Computed properties of LuLi4Ag (P6/mmm)

This crystal was modelled from ScAg5 (C2/m) by replacing Sc by Lu, then replacing 80% of the Ag by Li in an ordered pattern.

How was it computed?
The geometry is from r2SCAN (500 eV cutoff) under symmetry constraints. Values from the hybrid HSE06, PBEsol and the machine-learned potential PET-OMAD-S follow a separate relaxation.

Computing times, on virtual CPUs of a shared AMD EPYC server
Method | k-points | One run
r2SCAN | 10×10×7 | 38 s on 1 CPU
PBEsol | 10×10×7 | 68 s on 1 CPU
r2SCAN+D3(BJ)+SOC | 10×10×7 | 66 s on 1 CPU
HSE06 | 8×8×6 | 45 s on 4 CPUs
PET-OMAD-S | n/a | under 1 s on 1 CPU
One run is the wall time to compute the 6-atom cell from scratch, at fixed geometry with those k-points, plus any analysis of its bands, orbitals and charges, which differs between methods.

The cell's proportions changed by 43% as it relaxed. A machine-learned potential finds that this structure, once disturbed, distorts and gains at least 10 meV per atom. HSE06 tends to make a metal's bands too wide and its moments too large, so a GGA is often nearer to measurement. The density of states is a broadened average over interpolated bands, and can be 20% or more from the value at the Fermi level itself.

What does the calculation predict?
Property | r2SCAN | HSE06 | PBEsol | PET-OMAD-S
Formation energy (eV/atom) | 0.022 | 0.009 | 0.014 | 0.037
Volume per atom (Å³) | 19.26 | 19.70 | 18.65 | 18.93
Bulk modulus (GPa) | n/a | n/a | 31 | 29
Density of states within 0.4 eV of E_F (states/eV per atom) | 0.54 | 0.47 | 0.60 | n/a
Shear modulus (GPa) | n/a | n/a | 11 | 9

It has no band gap in r2SCAN. It has none in HSE06 either.

What is known of its stability?
At 0 K, PBEsol finds no imaginary vibration at the zone centre, though PET-OMAD-S finds a vibration that is very soft or unstable. In r2SCAN it is unstable against its elements.

Where are the atoms?
The crystal is hexagonal (P6/mmm). Its primitive cell in extended XYZ format, in Å:
6
Lattice="-0.6717 4.1404 -2.4217 -0.6717 4.1404 2.4217 5.6159 0.9111 0" pbc="T T T"
Lu 0 0 0
Ag 2.808 0.456 0
Li 1.143 3.018 0
Li 3.13 6.174 0
Li 3.577 3.413 0
Li 0.695 5.779 0